Computed properties of Mn2FePtNi12 (Pmmm)

The starting structure is that of Ni3Fe (Pm-3m), with 1/2 of the Fe replaced by Mn and 1/4 of the Fe replaced by Pt in one ordered arrangement.

How was it computed?
The geometry is from PBEsol (VASP, 500 eV cutoff) under symmetry constraints. Values from the machine-learned potential MACE-MPA-0 follow a separate relaxation.

Computing times, on virtual CPUs of a shared server
Method | k-points | One run
PBEsol (VASP) | 9×4×4 | 4.9 min on 16 CPUs
MACE-MPA-0 | n/a | under 1 s on 1 CPU
One run is the wall time to compute the 16-atom cell from scratch, at fixed geometry with those k-points, plus any analysis of its bands, orbitals and charges, which differs between methods.

The density of states is a broadened average over interpolated bands, and can be 20% or more from the value at the Fermi level itself. The formation energy's elemental references include antiferromagnetic fcc Mn. The spins were started parallel, and another order may lie lower. The k-mesh alone can make changes of about 3% in the density of states, so its trend here is hardly resolved.

Where are the atoms?
The crystal is orthorhombic, Pmmm (No. 47), with a = 3.516 Å, b = 7.068 Å, c = 7.082 Å. Its sites are Mn 1c (0, 0, 1/2), 1g (0, 1/2, 1/2); Fe 1e (0, 1/2, 0); Ni 4u (0, 0.255, 0.251), 2s (1/2, 0, 0.256), 2o (1/2, 0.259, 0), 2t (1/2, 1/2, 0.249), 2p (1/2, 0.252, 1/2); Pt 1a (0, 0, 0).

What does the calculation predict?
Property | PBEsol | MACE-MPA-0
Formation energy (eV/atom) | −0.067 | −0.088
Spin moment per atom (μB) | 1.04 | n/a
Volume per atom (Å³) | 11.00 | 11.56
Bulk modulus (GPa) | n/a | 194
Density of states within 0.4 eV of E_F (states/eV per atom) | 1.14 | n/a

It has no band gap in PBEsol, and the states at the Fermi level are mainly Ni d.

What is known of its stability?
At 0 K, MACE-MPA-0 finds no imaginary vibration in a supercell of 32 atoms.